Ti2Nb2WRu3 (P4mm)

This crystal was modelled from Ti4WRu3 (P4/mmm) by making a 2 + 2 superlattice of Ti and Ta (001) planes, then replacing Ta by Nb.

Our DFT code relaxed the cell in r2SCAN, with our DFT code's soft PAW datasets, plane waves to 500 eV, Gaussian smearing of 0.1 eV. A copy was also relaxed with the hybrid HSE06 (our DFT code), PBEsol (our DFT code) and the machine-learned potential SevenNet-0.

Computing times, on virtual CPUs of a shared AMD EPYC server
Method | k-points | One run
r2SCAN (our DFT code) | 11×11×3 | 53 s on 1 CPU
r2SCAN (VASP) | 11×11×3 | not given
PBEsol (our DFT code) | 11×11×3 | 36 s on 1 CPU
rMS-RPBEl (VASP) | 11×11×3 | not given
r2SCAN+SOC (our DFT code) | 11×11×3 | 2.5 min on 1 CPU
HSE06 (our DFT code) | 9×9×3 | 75 s on 4 CPUs
SevenNet-0 | n/a | under 1 s on 1 CPU
One run is the wall time to compute the 8-atom cell from scratch, at fixed geometry with those k-points, plus any analysis of its bands, orbitals and charges, which differs between methods.

r2SCAN: This metal's shear constants change too much with the k-mesh or smearing to give. HSE06 tends to make a metal's bands too wide and its moments too large, so a GGA is often nearer to measurement. The density of states is a broadened average over interpolated bands, and can be 20% or more from the value at the Fermi level itself.

The crystal is tetragonal (P4mm). Its primitive cell in extended XYZ format, in Å:
8
Lattice="3.1358 0 0 0 3.1358 0 0 0 12.5754" pbc="T T T"
Nb 0 0 1.519
Nb 0 0 4.768
Ti 0 0 10.942
Ti 0 0 7.923
Ru 1.568 1.568 6.342
Ru 1.568 1.568 3.204
Ru 1.568 1.568 9.362
W 1.568 1.568 12.529

Property | r2SCAN | HSE06 | PBEsol | SevenNet-0
Formation energy (eV/atom) | −0.436 | −0.541 | −0.376 | −0.430
Volume per atom (Å³) | 15.46 | 15.29 | 15.14 | 15.85
Bulk modulus (GPa) | 231 | n/a | 237 | 208
Density of states at E_F (states/eV per atom) | 0.49 | 0.35 | 0.56 | n/a
Shear modulus (GPa) | n/a | n/a | 82 | 36
Debye temperature from elasticity (K) | n/a | n/a | 376 | 253
Highest phonon at Γ (cm⁻¹) | n/a | 367 | 344 | 250

It has no band gap in r2SCAN. It has none in HSE06 either.

At 0 K, PBEsol finds no imaginary vibration at the zone centre, though HSE06 finds it unstable, with imaginary vibration at the zone centre (down to 41i cm⁻¹).